Relaxed structures: Hf2Si2SeS

In Hf2Si2SeS, one S atom in 4 was replaced by C, Cl or Te. All runs used one cell of 24 atoms, in which the atoms and the lattice relaxed.

Hf2Si2SeS (P4mm), relaxed in PBE (VASP):
{"group": "P4mm", "cell": {"a": 3.552, "c": 8.365}, "sites": [["Hf", "1a", 0, 0, 0.2519], ["Hf", "1b", 0.5, 0.5, 0.74], ["S", "1a", 0, 0, 0.6322], ["Se", "1b", 0.5, 0.5, 0.3809], ["Si", "2c", 0, 0.5, 0.9974]]}

C substituting for S in Hf2Si2SeS (P4mm), 1 in 4, relaxed in PBE (VASP):
{"group": "I4mm", "cell": {"a": 7.047, "c": 16.688}, "sites": [["C", "2a", 0, 0, 0.1522], ["Hf", "2a", 0, 0, 0.3794], ["Hf", "2a", 0, 0, 0.8689], ["Hf", "4b", 0, 0.5, 0.3734], ["Hf", "8c", 0.2336, 0.2336, 0.1339], ["S", "2a", 0, 0, 0.69], ["S", "4b", 0, 0.5, 0.186], ["Se", "8c", 0.2443, 0.2443, 0.3089], ["Si", "8d", 0, 0.2493, 0.9992], ["Si", "8d", 0, 0.2523, 0.5056]]}

Cl substituting for S in Hf2Si2SeS (P4mm), 1 in 4, relaxed in PBE (VASP):
{"group": "I4mm", "cell": {"a": 7.092, "c": 17.048}, "sites": [["Cl", "2a", 0, 0, 0.1819], ["Hf", "2a", 0, 0, 0.3784], ["Hf", "2a", 0, 0, 0.8779], ["Hf", "4b", 0, 0.5, 0.3774], ["Hf", "8c", 0.2427, 0.2427, 0.6272], ["S", "2a", 0, 0, 0.6801], ["S", "4b", 0, 0.5, 0.1807], ["Se", "8c", 0.2499, 0.2499, 0.3107], ["Si", "8d", 0, 0.2499, 0.501], ["Si", "8d", 0, 0.2503, 0.0025]]}

Te substituting for S in Hf2Si2SeS (P4mm), 1 in 4, relaxed in PBE (VASP):
{"group": "I4mm", "cell": {"a": 7.011, "c": 20.315}, "sites": [["Hf", "2a", 0, 0, 0.3945], ["Hf", "2a", 0, 0, 0.896], ["Hf", "4b", 0, 0.5, 0.3949], ["Hf", "8c", 0.2449, 0.2449, 0.6064], ["S", "2a", 0, 0, 0.656], ["S", "4b", 0, 0.5, 0.154], ["Se", "8c", 0.249, 0.249, 0.8363], ["Si", "8d", 0, 0.25, 0.0014], ["Si", "8d", 0, 0.2502, 0.4997], ["Te", "2a", 0, 0, 0.1804]]}
